Relaxed structures: Hf3Zr3TaN8

One point defect at a time was put into Hf3Zr3TaN8: N vacancy (5-fold site); Zr vacancy; Hf vacancy. The perfect cell has 30 atoms. Its lattice was held, and the atoms relaxed.

Hf3Zr3TaN8 (R-3m), relaxed in r2SCAN:
{"group": "R-3m", "cell": {"a": 6.373, "c": 15.69}, "sites": [["Hf", "9d", 0, 0.5, 0.5], ["N", "6c", 0, 0, 0.2467], ["N", "18h", 0.0143, 0.5072, 0.2437], ["Ta", "3b", 0, 0, 0.5], ["Zr", "9e", 0, 0.5, 0]]}

Hf3Zr3TaN8 (R-3m), relaxed in PBEsol:
{"group": "R-3m", "cell": {"a": 6.336, "c": 15.574}, "sites": [["Hf", "9d", 0, 0.5, 0.5], ["N", "6c", 0, 0, 0.2474], ["N", "18h", 0.0132, 0.5066, 0.2445], ["Ta", "3b", 0, 0, 0.5], ["Zr", "9e", 0, 0.5, 0]]}

A neutral N vacancy (5-fold site) in Hf3Zr3TaN8 (R-3m), 30-atom cell, relaxed in r2SCAN:
29
Lattice="-6.3728 0 0 -3.1864 -5.519 0 0 3.6793 10.4602" pbc="T T T"
Zr -4.797 -2.709 0.016
Zr -3.239 -0.011 0.016
N -6.378 -3.676 1.376
N -3.198 -3.585 1.4
N -1.68 -0.957 1.4
N -4.732 -0.947 1.397
Hf -7.967 -4.595 2.61
Hf -4.785 -4.596 2.605
Hf -6.377 -1.841 2.61
Ta -3.183 -1.841 2.621
N -8.034 -2.72 3.824
N -4.707 -2.714 3.82
N -3.19 -0.086 3.82
N -6.371 -0.001 3.88
Zr -4.78 -0.92 5.246
Zr -7.956 -0.918 5.257
Zr -6.369 1.83 5.257
N -6.377 -1.763 6.615
N -3.169 -1.849 6.584
N -4.848 0.885 6.615
N -1.533 0.885 6.614
Hf -3.122 0.026 7.79
Hf -1.583 2.691 7.79
Ta -6.31 -0.036 7.908
Hf -4.771 2.754 7.864
N -7.943 -0.885 9.055
N -6.392 1.802 9.055
N -3.171 1.831 9.109
Zr -7.955 0.913 10.447

A neutral N vacancy (5-fold site) in Hf3Zr3TaN8 (R-3m), 30-atom cell, relaxed in PBEsol:
29
Lattice="-6.3356 0 0 -3.1678 -5.4868 0 0 3.6579 10.3826" pbc="T T T"
Zr -4.759 -2.688 0.03
Zr -3.22 -0.022 0.03
N -6.337 -3.657 1.346
N -3.177 -3.578 1.378
N -4.712 -0.938 1.371
N -1.658 -0.946 1.378
Hf -7.918 -4.568 2.59
Hf -4.755 -4.57 2.586
Hf -6.339 -1.832 2.59
Ta -3.163 -1.831 2.602
N -7.978 -2.709 3.81
N -4.686 -2.702 3.806
N -3.171 -0.078 3.806
N -6.332 -0.002 3.862
Zr -7.914 -0.916 5.211
Zr -4.749 -0.916 5.207
Zr -6.332 1.825 5.211
N -3.158 -1.835 6.53
N -6.335 -1.758 6.564
N -4.813 0.879 6.564
N -1.533 0.885 6.559
Hf -3.103 0.025 7.739
Hf -1.573 2.675 7.739
Ta -6.307 -0.017 7.813
Hf -4.744 2.739 7.804
N -7.887 -0.884 9.002
N -6.346 1.785 9.002
N -3.159 1.824 9.048
Zr -7.914 0.911 10.37

A neutral Zr vacancy in Hf3Zr3TaN8 (R-3m), 30-atom cell, relaxed in r2SCAN:
{"group": "C2/m", "cell": {"a": 11.038, "b": 6.373, "c": 11.088, "beta": 109.38}, "sites": [["Hf", "4i", 0.2405, 0, 0.2399], ["Hf", "8j", 0.0034, 0.2482, 0.7424], ["N", "4i", 0.123, 0.5, 0.8693], ["N", "4i", 0.1258, 0, 0.369], ["N", "4i", 0.1277, 0.5, 0.369], ["N", "4i", 0.1311, 0, 0.8631], ["N", "8j", 0.1263, 0.2645, 0.1327], ["N", "8j", 0.1462, 0.2459, 0.6443], ["Ta", "4i", 0.246, 0, 0.7428], ["Zr", "2b", 0, 0.5, 0], ["Zr", "4e", 0.25, 0.25, 0], ["Zr", "4f", 0.25, 0.25, 0.5]]}

A neutral Zr vacancy in Hf3Zr3TaN8 (R-3m), 30-atom cell, relaxed in PBEsol:
{"group": "C2/m", "cell": {"a": 10.974, "b": 6.336, "c": 11.008, "beta": 109.41}, "sites": [["Hf", "4i", 0.2417, 0, 0.2412], ["Hf", "8j", 0.003, 0.248, 0.7431], ["N", "4i", 0.1233, 0.5, 0.8702], ["N", "4i", 0.1259, 0, 0.3701], ["N", "4i", 0.1277, 0.5, 0.3697], ["N", "4i", 0.1307, 0, 0.8647], ["N", "8j", 0.1264, 0.2636, 0.1318], ["N", "8j", 0.1447, 0.246, 0.6428], ["Ta", "4i", 0.246, 0, 0.7429], ["Zr", "2b", 0, 0.5, 0], ["Zr", "4e", 0.25, 0.25, 0], ["Zr", "4f", 0.25, 0.25, 0.5]]}

A neutral Hf vacancy in Hf3Zr3TaN8 (R-3m), 30-atom cell, relaxed in r2SCAN:
{"group": "C2/m", "cell": {"a": 11.038, "b": 6.373, "c": 11.088, "beta": 109.38}, "sites": [["Hf", "2a", 0, 0, 0], ["Hf", "4e", 0.25, 0.25, 0], ["Hf", "4f", 0.25, 0.25, 0.5], ["N", "4i", 0.12, 0, 0.3846], ["N", "4i", 0.1205, 0.5, 0.8828], ["N", "4i", 0.1246, 0, 0.8768], ["N", "4i", 0.1311, 0.5, 0.3741], ["N", "8j", 0.1156, 0.2624, 0.1147], ["N", "8j", 0.123, 0.2207, 0.6212], ["Ta", "2b", 0, 0.5, 0], ["Ta", "2c", 0, 0, 0.5], ["Zr", "4i", 0.2499, 0, 0.7515], ["Zr", "8j", 0.0035, 0.2557, 0.7416]]}

A neutral Hf vacancy in Hf3Zr3TaN8 (R-3m), 30-atom cell, relaxed in PBEsol:
{"group": "C2/m", "cell": {"a": 10.974, "b": 6.336, "c": 11.008, "beta": 109.41}, "sites": [["Hf", "2d", 0, 0.5, 0.5], ["Hf", "4e", 0.25, 0.25, 0], ["Hf", "4f", 0.25, 0.25, 0.5], ["N", "4i", 0.1203, 0.5, 0.8834], ["N", "4i", 0.1208, 0, 0.3819], ["N", "4i", 0.1245, 0.5, 0.3763], ["N", "4i", 0.1303, 0, 0.8744], ["N", "8j", 0.1163, 0.2386, 0.6159], ["N", "8j", 0.123, 0.2776, 0.1213], ["Ta", "2b", 0, 0.5, 0], ["Ta", "2c", 0, 0, 0.5], ["Zr", "4i", 0.2499, 0, 0.7484], ["Zr", "8j", 0.0032, 0.2448, 0.2423]]}
